Ag2PdSn (P-6m2)

The starting structure is that of Ag3Sn (P-6m2), with 1/3 of the Ag replaced by Pd in one ordered arrangement.

PBEsol: plane-wave DFT (our DFT code), gave the structure
PET-OMAD-S: machine-learned potential, relaxed for itself

Computing times, on virtual CPUs of a shared Intel Xeon (Granite Rapids) server
Method | k-points | One run
PBEsol (our DFT code) | 16×16×5 | 67 s on 1 CPU
r2SCAN (our DFT code) | 16×16×5 | 60 s on 1 CPU
PET-OMAD-S | n/a | under 1 s on 1 CPU
One run is the wall time to compute the 4-atom cell from scratch, at fixed geometry with those k-points, plus any analysis of its bands, orbitals and charges, which differs between methods.

The plasma energy is the unscreened one, from the bands' slopes on the Fermi surface, which was sampled on a fine grid of its own, and not on the k-mesh. It is not the plasmon's energy, which is shifted by transitions between bands. Among metals that have been measured, Drude fits to optical data mostly come within 10% of such values for simple and noble metals. They are up to about 40% lower for transition metals and their compounds, and lower still for strongly correlated ones. The mean over directions is a root mean square. The product ρλ of resistivity and mean free path follows from the Fermi surface alone, which was sampled on a fine grid of its own, and not on the k-mesh. It assumes one mean free path λ for all electrons, and gives neither ρ nor λ by itself. The smaller it is, the less resistivity a thin film's or wire's surfaces add. As a guide to real films it is rough: among metals that have been measured, fits to resistivity against thickness match it for some, and are larger for most, at times tenfold. The mean over directions is a harmonic one, and can be far from the value in any one direction: here the values in the basal plane and along c differ by a factor of up to 1.9.

The crystal is hexagonal (P-6m2). Its primitive cell in POSCAR format:
Ag2PdSn
1.0
3.0025 0 0
-1.5013 2.6003 0
0 0 9.2761
Pd Ag Sn
1 2 1
Direct
0 0 0.5
0.6667 0.3333 0.2656
0.6667 0.3333 0.7344
0 0 0

Property | Method and value
Formation energy (eV/atom) | PBEsol gives 0.085, PET-OMAD-S gives 0.098
Volume per atom (Å³) | PBEsol gives 18.11, PET-OMAD-S gives 18.07
Drude plasma energy (mean over directions), in eV | PBEsol gives 7.56
Resistivity times mean free path, ρλ (mean over directions), in 10⁻¹⁶ Ω m² | PBEsol gives 8.71

It has no band gap in PBEsol, and the states at the Fermi level are mainly Pd d and Sn p. Local-orbital PBE in the program SIESTA disagrees on the volume per atom, giving 19.54 Å³.

At 0 K, PBEsol finds an imaginary vibration in a supercell of 128 atoms, which may only come from too few k-points, though local-orbital PBE in the program SIESTA finds no imaginary vibration at the zone centre. In PBEsol it is unstable against its elements.